Relaxed structures: LaAuOS

In LaAuOS, every La atom was replaced by Y, Ce, Gd or Lu. Each began in the structure of LaAuOS, and the atoms and the lattice relaxed within its symmetry.

CeAuOS (Cmme), spin-polarized, relaxed in r2SCAN (VASP):
{"group": "Cmme", "cell": {"a": 5.715, "b": 5.776, "c": 9.078}, "sites": [["Au", "4e", 0.25, 0.25, 0], ["Ce", "4g", 0, 0.25, 0.6329], ["O", "4b", 0.25, 0, 0.5], ["S", "4g", 0, 0.25, 0.2109]]}

GdAuOS (Cmme), spin-polarized, relaxed in r2SCAN (VASP):
{"group": "Cmme", "cell": {"a": 5.626, "b": 5.653, "c": 9.047}, "sites": [["Au", "4e", 0.25, 0.25, 0], ["Gd", "4g", 0, 0.25, 0.6249], ["O", "4b", 0.25, 0, 0.5], ["S", "4g", 0, 0.25, 0.2135]]}

LuAuOS (Cmme), relaxed in r2SCAN (VASP):
{"group": "Cmme", "cell": {"a": 5.489, "b": 5.517, "c": 9.048}, "sites": [["Au", "4e", 0.25, 0.25, 0], ["Lu", "4g", 0, 0.25, 0.6181], ["O", "4b", 0.25, 0, 0.5], ["S", "4g", 0, 0.25, 0.2187]]}

YAuOS (Cmme), held on the lattice of LaAuOS, relaxed in PBEsol (VASP):
{"group": "Cmme", "cell": {"a": 5.793, "b": 5.794, "c": 8.95}, "sites": [["Au", "4c", 0, 0, 0], ["O", "4b", 0.25, 0, 0.5], ["S", "4g", 0, 0.25, 0.2109], ["Y", "4g", 0, 0.25, 0.6146]]}

YAuOS (Cmme), held on the lattice of LaAuOS, relaxed in r2SCAN (VASP):
{"group": "Cmme", "cell": {"a": 5.856, "b": 5.868, "c": 9.074}, "sites": [["Au", "4e", 0.25, 0.25, 0], ["O", "4b", 0.25, 0, 0.5], ["S", "4g", 0, 0.25, 0.2093], ["Y", "4g", 0, 0.25, 0.6126]]}
